Computed properties of SnPt3S4Se2Te2 (P1)

SnPt3S4Se2Te2 was built from Pt2S2SeTe (Cm; itself made from PtSSe by substitution) by replacing 25% of the Pt by Sn in an ordered pattern.

How was it computed?
We optimised the atoms and lattice with plane-wave r2SCAN+D3(BJ). For comparison we relaxed it with the hybrid HSE06+D3(BJ) and rVV10.

Computing times, on virtual CPUs of a shared AMD EPYC server
Method | k-points | One run
r2SCAN+D3(BJ) | 6×6×4 | 2.7 min on 2 CPUs
rVV10 | 6×6×4 | 3.6 min on 1 CPU
HSE06+D3(BJ) | 6×6×4 | 1.9 min on 8 CPUs
One run is the wall time to compute the 12-atom cell from scratch, at fixed geometry with those k-points, plus any analysis of its bands, orbitals and charges, which differs between methods.

Spin-orbit coupling is left out of the properties listed below, though the crystal holds Pt and Te. The formation energy's elemental references include the S8 molecule. HSE06+D3(BJ): In tests on layered crystals, this functional made a layer's own lattice about 1% too small, and put the layers about 3% too close. HSE06+D3(BJ) tends to make a metal's bands too wide and its moments too large, so a GGA is often nearer to measurement.

What does the calculation predict?
Property | Method and value
Band gap (eV) | r2SCAN+D3(BJ) gives 0.11, HSE06+D3(BJ) gives 0.00, rVV10 gives 0.00
Formation energy (eV/atom) | r2SCAN+D3(BJ) gives −0.452, HSE06+D3(BJ) gives −0.475, rVV10 gives −0.383
Volume per atom (Å³) | r2SCAN+D3(BJ) gives 22.26, HSE06+D3(BJ) gives 20.23, rVV10 gives 22.76
Bulk modulus (GPa) | rVV10 gives 46

What is known of its stability?
At 0 K, r2SCAN+D3(BJ) finds no imaginary vibration at the zone centre. Its r2SCAN+D3(BJ) energy of mixing from Pt2S2SeTe and Sn2S2SeTe in the Cm structure is −24 meV/atom.

Where are the atoms?
The crystal is triclinic (P1). Its primitive cell in extended XYZ format, in Å:
12
Lattice="-3.1484 -1.869 -5.4946 -6.4994 -1.8651 0.0004 -0.0068 7.4781 0.0014" pbc="T T T"
S -4.89 0.134 -0.156
S -4.878 3.62 -0.186
S -3.017 5.612 -3.069
S -3.147 1.869 -2.99
Se -5.909 3.629 -3.491
Se -5.917 0.107 -3.469
Te -1.386 0 -0.681
Te -1.234 3.738 -0.738
Sn -5.227 5.615 -1.782
Pt -5.336 1.873 -1.819
Pt -3.678 0.015 -4.538
Pt -3.665 3.726 -4.543